Magnetic moments of TmCr4C4 (P42/n)

The starting structure is that of SmCo4B4 (P42/n), with Sm replaced by Tm, Co replaced by Cr, and B replaced by C.

VASP relaxed the atoms and the lattice in PBE, with PBE PAW potentials (C, Cr_pv, Tm_3), a 520 eV cutoff, Gaussian smearing of 0.1 eV and 4×4×7 k-points along the computed cell's own vectors. The spins are collinear and spin–orbit coupling is left out, so no moment has an orbital part. An atom's moment is the part within a sphere round it, so the atoms' moments needn't add up to the cell's.

Computing times, on virtual CPUs of a shared Intel Xeon server
Method | k-points | Work | Runs | Total CPU time
PBE (VASP) | 4×4×7 | 1 cell of 18 atoms, relaxed | 8 | 2.7 h
A total includes any relaxation, mostly from another method's geometry, and further runs for band edges, spin states, other properties or references, whose cells and meshes can differ.

The 4f electrons of Tm are frozen in the core, as in Tm³⁺, so no computed moment includes theirs. By Hund's rules the free ion has 7 μB, from spin and orbit together, and a crystal's field can lower that. The PBE formation energy is against the pure elements, each relaxed by the same method, and has no fitted corrections. In a test on known compounds, such values lay typically 0.05 eV per atom from measured enthalpies, and over 0.18 in one case of ten. It doesn't show whether the crystal is stable against other compounds.

The crystal is tetragonal, P42/n (No. 86, origin choice 1), with a = 6.927 Å, c = 3.807 Å. These and the sites are of the conventional cell, and the computed one has 18 atoms.

Element | Site | Position | Spin moment in PBE, without the 4f electrons of Tm (μB)
C | 8g | 0.3254, 0.2029, 0.1337 | 0.00
Cr | 8g | 0.6101, 0.1457, 0.1392 | 0.00
Tm | 2a | 0, 0, 0 | 0.00

Property | Method and value
Net spin moment of the 18-atom cell, without the 4f electrons of Tm | PBE gives 0.00 μB
Formation energy | PBE gives −0.035 eV/atom
Volume | PBE gives 10.15 Å³ per atom

In PBE the state given has no atom with a moment of 0.1 μB or more, and no gap or one of under 0.1 eV. Its spins started with sizes of 3 μB on Cr. The crystal was first relaxed from a start with parallel spins, and two other patterns of signs were then tried at that geometry. Both ended with much the same moments as the first. An order that wasn't tried may lie lower. The relaxation kept the symmetry of the atoms and their starting spins. Any distortions of under 0.02 Å were then averaged out.